Relaxed structures: TaS2

In TaS2, a fraction x of the Ta atoms was replaced by Nb. Every composition used one cell of 12 atoms with 4 of these sites, and the atoms and the lattice relaxed.

TaS2 (Cmcm), relaxed in r2SCAN+D3(BJ) (VASP):
{"group": "Cmcm", "cell": {"a": 3.319, "b": 5.756, "c": 12.089}, "sites": [["S", "8f", 0, 0.3337, 0.1217], ["Ta", "4c", 0, 0, 0.25]]}

TaS2 (Cmcm), relaxed in rev-vdW-DF2 (VASP):
{"group": "Cmcm", "cell": {"a": 3.316, "b": 5.75, "c": 11.996}, "sites": [["S", "8f", 0, 0.3336, 0.1192], ["Ta", "4c", 0, 0.0001, 0.75]]}

Ta3NbS8 (Imm2), relaxed in r2SCAN+D3(BJ) (VASP):
{"group": "Imm2", "cell": {"a": 3.321, "b": 24.102, "c": 5.764}, "sites": [["Nb", "2b", 0, 0.5, 0.9924], ["S", "4d", 0, 0.0653, 0.334], ["S", "4d", 0, 0.1857, 0.6661], ["S", "4d", 0, 0.3143, 0.666], ["S", "4d", 0, 0.4366, 0.3332], ["Ta", "2a", 0, 0, 0.0093], ["Ta", "4d", 0, 0.25, 0.9998]]}

Ta3NbS8 (Imm2), relaxed in rev-vdW-DF2 (VASP):
{"group": "Imm2", "cell": {"a": 3.316, "b": 23.928, "c": 5.756}, "sites": [["Nb", "2b", 0, 0.5, 0.0048], ["S", "4d", 0, 0.0661, 0.6664], ["S", "4d", 0, 0.1844, 0.3338], ["S", "4d", 0, 0.3155, 0.3338], ["S", "4d", 0, 0.4351, 0.6662], ["Ta", "2a", 0, 0, 0.9943], ["Ta", "4d", 0, 0.25, 0.0002]]}

TaNbS4 (C2/m), relaxed in rev-vdW-DF2 (VASP):
{"group": "C2/m", "cell": {"a": 24.525, "b": 3.317, "c": 5.761, "beta": 103.58}, "sites": [["Nb", "4i", 0.1251, 0, 0.13], ["S", "4i", 0.0586, 0.5, 0.225], ["S", "4i", 0.06, 0, 0.7262], ["S", "4i", 0.1901, 0, 0.8564], ["S", "4i", 0.1914, 0.5, 0.3577], ["Ta", "4i", 0.125, 0.5, 0.6189]]}

TaNb3S8 (Imm2), relaxed in rev-vdW-DF2 (VASP):
{"group": "Imm2", "cell": {"a": 3.319, "b": 23.73, "c": 5.76}, "sites": [["Nb", "2b", 0, 0.5, 0.995], ["Nb", "4d", 0, 0.25, 0.9997], ["S", "4d", 0, 0.0667, 0.3336], ["S", "4d", 0, 0.184, 0.6663], ["S", "4d", 0, 0.316, 0.6663], ["S", "4d", 0, 0.4346, 0.3337], ["Ta", "2a", 0, 0, 0.0059]]}

NbS2 (Cmcm), relaxed in rev-vdW-DF2 (VASP):
{"group": "Cmcm", "cell": {"a": 3.321, "b": 5.759, "c": 11.81}, "sites": [["Nb", "4c", 0, 0.0003, 0.25], ["S", "8f", 0, 0.3338, 0.1174]]}
